Relaxed structures: MgH6Cu3O6Cl2

One point defect at a time was put into MgH6Cu3O6Cl2: Cu vacancy; Cl interstitial. The perfect cell has 36 atoms. Its lattice was held, and the atoms relaxed.

MgH6Cu3O6Cl2 (P-3m1), spin-polarized, relaxed in r2SCAN:
{"group": "P-3m1", "cell": {"a": 6.23, "c": 5.776}, "sites": [["Cl", "2d", "1/3", "2/3", 0.6271], ["Cu", "3e", 0, 0.5, 0], ["H", "6i", 0.2002, 0.4003, 0.3181], ["Mg", "1a", 0, 0, 0], ["O", "6i", 0.1758, 0.3517, 0.1559]]}

A neutral Cu vacancy in MgH6Cu3O6Cl2 (P-3m1), 36-atom cell, spin-polarized, relaxed in r2SCAN:
{"group": "C2", "cell": {"a": 10.79, "b": 6.23, "c": 11.552, "beta": 90.0}, "sites": [["Cl", "4c", 0.1465, 0.5158, 0.6822], ["Cl", "4c", 0.1757, 0.488, 0.1781], ["Cu", "2a", 0, 0.4935, 0], ["Cu", "4c", 0.2475, 0.7673, 0.5021], ["Cu", "4c", 0.2499, 0.2435, 0.0017], ["H", "4c", 0.0661, 0.6449, 0.4097], ["H", "4c", 0.0978, 0.6939, 0.8404], ["H", "4c", 0.0996, 0.2947, 0.8414], ["H", "4c", 0.1162, 0.2812, 0.3407], ["H", "4c", 0.199, 0.9892, 0.1603], ["H", "4c", 0.2269, 0.026, 0.6577], ["Mg", "2a", 0, 0.9921, 0], ["Mg", "2b", 0, 0.0239, 0.5], ["O", "4c", 0.087, 0.7283, 0.9224], ["O", "4c", 0.0878, 0.2579, 0.9226], ["O", "4c", 0.1019, 0.7862, 0.4217], ["O", "4c", 0.1023, 0.2643, 0.4233], ["O", "4c", 0.1761, 0.9915, 0.0789], ["O", "4c", 0.1938, 0.0222, 0.5779]]}

A neutral Cu vacancy in MgH6Cu3O6Cl2 (P-3m1), 36-atom cell, spin-polarized, relaxed in PBEsol:
{"group": "C2", "cell": {"a": 10.741, "b": 6.201, "c": 11.397, "beta": 90.0}, "sites": [["Cl", "4c", 0.1507, 0.5073, 0.6959], ["Cl", "4c", 0.1765, 0.4845, 0.1827], ["Cu", "2a", 0, 0.4937, 0], ["Cu", "4c", 0.2487, 0.7697, 0.5013], ["Cu", "4c", 0.2497, 0.2444, 0.0015], ["H", "4c", 0.0669, 0.6372, 0.411], ["H", "4c", 0.1007, 0.6837, 0.8388], ["H", "4c", 0.1021, 0.3064, 0.8393], ["H", "4c", 0.1155, 0.2908, 0.3378], ["H", "4c", 0.2056, 0.9914, 0.1622], ["H", "4c", 0.2297, 0.0254, 0.6604], ["Mg", "2a", 0, 0.993, 0], ["Mg", "2b", 0, 0.0236, 0.5], ["O", "4c", 0.0877, 0.7255, 0.9232], ["O", "4c", 0.0883, 0.2615, 0.9227], ["O", "4c", 0.1003, 0.2686, 0.4224], ["O", "4c", 0.101, 0.7832, 0.4212], ["O", "4c", 0.1777, 0.9921, 0.0789], ["O", "4c", 0.1936, 0.0227, 0.5785]]}

A neutral Cl interstitial in MgH6Cu3O6Cl2 (P-3m1), 36-atom cell, spin-polarized, relaxed in r2SCAN:
{"group": "P-3m1", "cell": {"a": 6.23, "c": 11.552}, "sites": [["Cl", "1b", 0, 0, 0.5], ["Cl", "2d", "1/3", "2/3", 0.0595], ["Cl", "2d", "1/3", "2/3", 0.5776], ["Cu", "6i", 0.0031, 0.5016, 0.7552], ["H", "6i", 0.191, 0.3821, 0.4001], ["H", "6i", 0.2007, 0.4015, 0.9129], ["Mg", "2c", 0, 0, 0.2563], ["O", "6i", 0.1769, 0.3538, 0.8314], ["O", "6i", 0.1827, 0.3653, 0.316]]}

A neutral Cl interstitial in MgH6Cu3O6Cl2 (P-3m1), 36-atom cell, spin-polarized, relaxed in PBEsol:
{"group": "P-3m1", "cell": {"a": 6.201, "c": 11.397}, "sites": [["Cl", "1b", 0, 0, 0.5], ["Cl", "2d", "1/3", "2/3", 0.0554], ["Cl", "2d", "1/3", "2/3", 0.5703], ["Cu", "6i", 0.0037, 0.5019, 0.7539], ["H", "6i", 0.1941, 0.3882, 0.4047], ["H", "6i", 0.2051, 0.4101, 0.9148], ["Mg", "2c", 0, 0, 0.2564], ["O", "6i", 0.1771, 0.3542, 0.8315], ["O", "6i", 0.1828, 0.3657, 0.3182]]}
